Magnetic moments of Eu2FeC4 (Ibam)

The starting structure is that of Dy2FeC4 (Ibam), with Dy replaced by Eu.

Method
VASP relaxed the atoms and the lattice in PBE+U, with PBE PAW potentials (C, Fe_pv, Eu), a 520 eV cutoff, Gaussian smearing of 0.1 eV, U = 6 eV on Eu f and 6×6×6 k-points along the computed cell's own vectors. The spins are collinear and spin–orbit coupling is left out, so no moment has an orbital part. An atom's moment is the part within a sphere round it, so the atoms' moments needn't add up to the cell's. In a test, such moments on V to Ni lay typically 0.2 to 0.4 μB from measured ordered moments. In a test, a search of spin orders like the one below ended with antiparallel spins for three in four known antiferromagnets, and with parallel ones for seven in eight ferromagnets.

Computing times, on virtual CPUs of a shared Intel Xeon server
Method | k-points | Work | Runs | Total CPU time
PBE+U (VASP) | 6×6×6 | 1 cell of 14 atoms, relaxed | 7 | 41 h
A total includes any relaxation, mostly from another method's geometry, and further runs for band edges, spin states, other properties or references, whose cells and meshes can differ.

The PBE+U formation energy is against the pure elements, each relaxed by the same method, and has no fitted corrections. In a test on known compounds, such values lay typically 0.05 eV per atom from measured enthalpies, and over 0.18 in one case of ten.

Structure
The crystal is orthorhombic, Ibam (No. 72), with a = 7.726 Å, b = 10.718 Å, c = 5.195 Å. These and the sites are of the conventional cell, and the computed one has 14 atoms.

Element | Site | Position | Spin moment in PBE+U (μB)
C | 8j | 0.3205, 0.1237, 0 | −0.07
C | 8j | 0.1627, 0.0772, 0 | 0.03
Fe | 4a | 0, 0, 1/4 | −1.23
Eu | 8j | 0.1642, 0.3550, 0 | 6.67

Results
Property | Method and value
Net spin moment of the 14-atom cell | PBE+U gives 25.53 μB
Formation energy | PBE+U gives 0.081 eV/atom
Volume | PBE+U gives 15.37 Å³ per atom

In PBE+U the state given has antiparallel spins that don't cancel, and no gap or one of under 0.1 eV. Its spins started with sizes of 3 μB on Fe and 7 μB on Eu. The crystal was first relaxed from a start with the spin of Eu opposed to those of the 3d metals, and two other patterns of signs were then tried at that geometry. The first state is the one given. The nearest other had antiparallel spins that cancel, and lay 25 meV per atom of Eu or Fe above it. An order that wasn't tried may lie lower. The relaxation kept the symmetry of the atoms and their starting spins. Any distortions of under 0.02 Å were then averaged out.

As the formation energy is positive, the crystal is unstable against its elements in this method.